Relaxed structures: LaAlSi

One point defect at a time was put into LaAlSi: Si-on-Al antisite; La-on-Al antisite; Al-on-La antisite. The perfect cell has 30 atoms. Its lattice was held, and the atoms relaxed.

LaAlSi (I41md), relaxed in r2SCAN (VASP):
{"group": "I4_1md", "cell": {"a": 4.339, "c": 14.624}, "sites": [["Al", "4a", 0, 0, 0.9584], ["La", "4a", 0, 0, 0.3752], ["Si", "4a", 0, 0, 0.7915]]}

A neutral Si-on-Al antisite in LaAlSi (I41md), 30-atom cell, relaxed in r2SCAN (VASP):
30
Lattice="8.6775 4.3387 0 4.3387 -8.6775 0 6.5081 -2.1694 -7.3122" pbc="T T T"
Al 10.849 -6.504 -6.701
Al 15.129 -6.511 -6.704
Si 6.508 -2.169 -6.704
Al 10.903 -2.166 -6.704
Al 15.183 -2.174 -6.701
La 8.69 -8.699 -5.516
La 8.665 -4.317 -5.516
La 13.016 -4.339 -5.487
La 8.662 -0.029 -5.504
La 13.032 0.029 -5.504
Si 6.51 -6.513 -4.254
Si 10.845 -6.503 -4.254
Si 6.508 -2.169 -4.307
Si 10.847 -2.178 -4.26
Si 10.846 2.178 -4.26
Al 8.677 -6.508 -3.053
Al 4.339 -2.152 -3.058
Al 8.677 -2.187 -3.058
Al 13.016 -6.507 -3.042
Al 13.017 -2.171 -3.042
La 6.484 -8.676 -1.785
La 6.496 -4.344 -1.833
La 10.871 -4.341 -1.785
La 6.52 0.005 -1.833
La 10.847 0 -1.825
Si 4.339 -6.517 -0.589
Si 8.677 -6.508 -0.603
Si 4.346 -2.165 -0.607
Si 8.671 -2.174 -0.607
Si 8.677 2.179 -0.589

A neutral Si-on-Al antisite in LaAlSi (I41md), 30-atom cell, relaxed in PBEsol (GPAW):
30
Lattice="8.5477 4.2739 0 4.2739 -8.5477 0 6.4108 -2.1369 -7.317" pbc="T T T"
Al 10.687 -6.414 -6.706
Al 14.892 -6.414 -6.706
Si 6.411 -2.137 -6.705
Al 10.751 -2.133 -6.706
Al 14.957 -2.134 -6.706
La 8.563 -8.573 -5.514
La 12.822 -4.274 -5.482
La 8.532 -4.248 -5.514
La 8.529 -0.036 -5.504
La 12.84 0.036 -5.504
Si 6.41 -6.413 -4.265
Si 10.685 -6.409 -4.265
Si 6.411 -2.137 -4.309
Si 10.682 -2.144 -4.267
Si 10.687 2.144 -4.267
Al 8.548 -6.411 -3.057
Al 8.544 -2.153 -3.055
Al 4.277 -2.121 -3.055
Al 12.824 -6.41 -3.045
Al 12.819 -2.138 -3.045
La 6.392 -8.546 -1.781
La 6.401 -4.28 -1.835
La 10.703 -4.276 -1.781
La 6.421 0.007 -1.835
La 10.685 0 -1.824
Si 4.273 -6.434 -0.596
Si 8.548 -6.411 -0.61
Si 4.281 -2.136 -0.61
Si 8.54 -2.138 -0.61
Si 8.549 2.16 -0.596

A neutral La-on-Al antisite in LaAlSi (I41md), 30-atom cell, relaxed in r2SCAN (VASP):
30
Lattice="8.6775 4.3387 0 4.3387 -8.6775 0 6.5081 -2.1694 -7.3122" pbc="T T T"
La 7.237 -2.163 -6.752
Al 15.251 -6.501 -6.687
Al 10.801 -6.43 -6.687
Al 15.162 -2.253 -6.68
Al 10.691 -2.138 -6.683
La 8.696 -8.686 -5.473
La 12.959 -4.332 -5.484
La 13.001 -0.008 -5.504
La 8.691 -4.419 -5.4
La 8.691 0.13 -5.445
Si 10.794 2.171 -4.251
Si 6.497 -6.493 -4.245
Si 10.815 -6.508 -4.244
Si 10.826 -2.149 -4.247
Si 6.41 -2.195 -4.089
Al 8.637 -2.156 -3.051
Al 12.988 -2.123 -3.069
Al 8.666 -6.5 -3.015
Al 12.969 -6.461 -3.038
Al 4.263 -2.235 -2.997
La 6.567 -8.657 -2.021
La 6.483 -4.332 -1.772
La 10.848 -4.319 -1.821
La 6.439 -0.033 -1.789
La 10.779 0.017 -1.833
Si 4.143 -6.306 -0.661
Si 8.665 -6.489 -0.596
Si 8.646 -2.202 -0.596
Si 4.282 -2.129 -0.572
Si 8.484 1.968 -0.643

A neutral La-on-Al antisite in LaAlSi (I41md), 30-atom cell, relaxed in PBEsol (GPAW):
30
Lattice="8.5477 4.2739 0 4.2739 -8.5477 0 6.4108 -2.1369 -7.317" pbc="T T T"
Al 10.643 -6.351 -6.694
Al 15.013 -6.403 -6.696
Al 14.954 -2.2 -6.686
La 7.16 -2.131 -6.738
Al 10.558 -2.106 -6.688
La 8.568 -8.566 -5.47
La 12.77 -4.263 -5.479
La 12.815 0.001 -5.503
La 8.566 -4.347 -5.399
La 8.559 0.118 -5.441
Si 6.401 -6.399 -4.255
Si 10.652 -6.421 -4.255
Si 10.663 -2.114 -4.257
Si 10.637 2.147 -4.264
Si 6.312 -2.163 -4.103
Al 12.794 -2.081 -3.075
Al 8.536 -6.405 -3.018
Al 12.776 -6.362 -3.045
Al 4.194 -2.211 -2.995
Al 8.509 -2.127 -3.047
La 6.446 -8.524 -1.996
La 6.384 -4.274 -1.768
La 10.69 -4.257 -1.817
La 6.342 -0.035 -1.786
La 10.61 0.022 -1.833
Si 4.05 -6.242 -0.67
Si 8.324 1.971 -0.652
Si 8.541 -6.392 -0.602
Si 8.515 -2.161 -0.602
Si 4.223 -2.102 -0.576

A neutral Al-on-La antisite in LaAlSi (I41md), 30-atom cell, relaxed in r2SCAN (VASP):
30
Lattice="8.6775 4.3387 0 4.3387 -8.6775 0 6.5081 -2.1694 -7.3122" pbc="T T T"
Al 6.511 -2.184 -6.795
Al 10.847 -2.169 -6.806
Al 15.182 -2.155 -6.795
Al 10.729 -6.509 -6.679
Al 15.303 -6.507 -6.679
La 8.707 -4.344 -5.635
La 12.986 0.006 -5.635
La 8.677 -8.677 -5.517
La 13.005 -4.337 -5.515
La 8.689 -0.002 -5.515
Si 6.525 -6.57 -4.369
Si 6.492 -2.107 -4.369
Si 10.847 -2.169 -4.315
Si 10.765 -6.529 -4.243
Si 10.928 2.191 -4.243
Al 13.016 -6.508 -3.168
Al 8.613 -2.396 -3.096
Al 13.08 -1.943 -3.096
Al 7.785 -5.208 -2.738
Al 5.231 -3.47 -2.738
La 6.512 -8.646 -1.927
La 10.871 -4.359 -1.918
La 6.504 -0.031 -1.927
La 10.822 0.02 -1.918
Si 8.669 -6.466 -0.706
Al 6.508 -4.339 -0.655
Si 4.347 -2.211 -0.706
Si 8.677 2.169 -0.713
Si 4.33 -6.504 -0.634
Si 8.686 -2.174 -0.634

A neutral Al-on-La antisite in LaAlSi (I41md), 30-atom cell, relaxed in PBEsol (GPAW):
30
Lattice="8.5477 4.2739 0 4.2739 -8.5477 0 6.4108 -2.1369 -7.317" pbc="T T T"
Al 6.422 -2.146 -6.802
Al 10.685 -2.137 -6.803
Al 14.948 -2.128 -6.802
Al 10.541 -6.397 -6.663
Al 15.103 -6.424 -6.663
La 8.562 -4.266 -5.634
La 12.808 -0.008 -5.634
La 8.548 -8.548 -5.516
La 12.813 -4.275 -5.52
La 8.556 0.001 -5.52
Si 6.454 -6.502 -4.378
Si 6.368 -2.045 -4.378
Si 10.685 -2.137 -4.321
Si 10.543 -6.41 -4.213
Si 10.826 2.136 -4.213
Al 12.822 -6.411 -3.186
Al 8.474 -2.344 -3.105
Al 12.896 -1.93 -3.105
Al 7.697 -5.118 -2.759
Al 5.125 -3.43 -2.759
La 6.427 -8.514 -1.922
La 10.722 -4.274 -1.908
La 6.394 -0.034 -1.922
La 10.647 0 -1.908
Si 8.571 -6.378 -0.723
Al 6.411 -4.274 -0.66
Si 4.251 -2.169 -0.723
Si 8.548 2.137 -0.731
Si 4.273 -6.389 -0.641
Si 8.549 -2.158 -0.641
